Ta3Zr3VBi2 (P-62m)

Ta3Zr3VBi2 was derived from Hf3Zr3VBi2 (P-62m) by replacing Hf by Ta.

r2SCAN: meta-GGA DFT (our DFT code), gave the structure
HSE06: hybrid DFT (our DFT code), relaxed for itself
PBEsol: plane-wave DFT (our DFT code), relaxed for itself
PET-OMat-S: machine-learned potential, relaxed for itself

Computing times, on virtual CPUs of a shared AMD EPYC server
Method | k-points | One run
r2SCAN (our DFT code) | 5×5×8 | 46 s on 1 CPU
r2SCAN (VASP) | 5×5×8 | not given
PBEsol (our DFT code) | 5×5×8 | 35 s on 1 CPU
r2SCAN+SOC (our DFT code) | 5×5×8 | 68 s on 2 CPUs
HSE06 (our DFT code) | 5×5×8 | 68 s on 6 CPUs
HSE12 (our DFT code) | 5×5×8 | 69 s on 6 CPUs
PET-OMat-S | n/a | under 1 s on 1 CPU
One run is the wall time to compute the 9-atom cell from scratch, at fixed geometry with those k-points, plus any analysis of its bands, orbitals and charges, which differs between methods.

HSE06 tends to make a metal's bands too wide and its moments too large, so a GGA is often nearer to measurement. The density of states is a broadened average over interpolated bands, and can be 20% or more from the value at the Fermi level itself.

data_Ta3Zr3VBi2
_symmetry_space_group_name_H-M 'P-62m'
_symmetry_Int_Tables_number 189
_cell_length_a 7.759
_cell_length_b 7.759
_cell_length_c 3.596
_cell_angle_alpha 90
_cell_angle_beta 90
_cell_angle_gamma 120
loop_
_atom_site_label
_atom_site_fract_x
_atom_site_fract_y
_atom_site_fract_z
V1 0 0 0.5
Zr1 0 0.3835 0.5
Ta1 0 0.7604 0
Bi1 0.3333 0.6667 0

At 0 K, PET-OMat-S finds no imaginary vibration in a supercell of 18 atoms.

Property | r2SCAN | HSE06 | PBEsol | PET-OMat-S
Formation energy (eV/atom) | −0.090 | −0.150 | −0.085 | −0.032
Volume per atom (Å³) | 20.83 | 20.61 | 20.28 | 21.07
Bulk modulus (GPa) | n/a | n/a | n/a | 110
Density of states at E_F (states/eV per atom) | 0.88 | 0.59 | 0.95 | n/a

It has no band gap in r2SCAN, and the states at the Fermi level are mainly Ta d and Zr d. It has none in HSE06 or HSE12 either.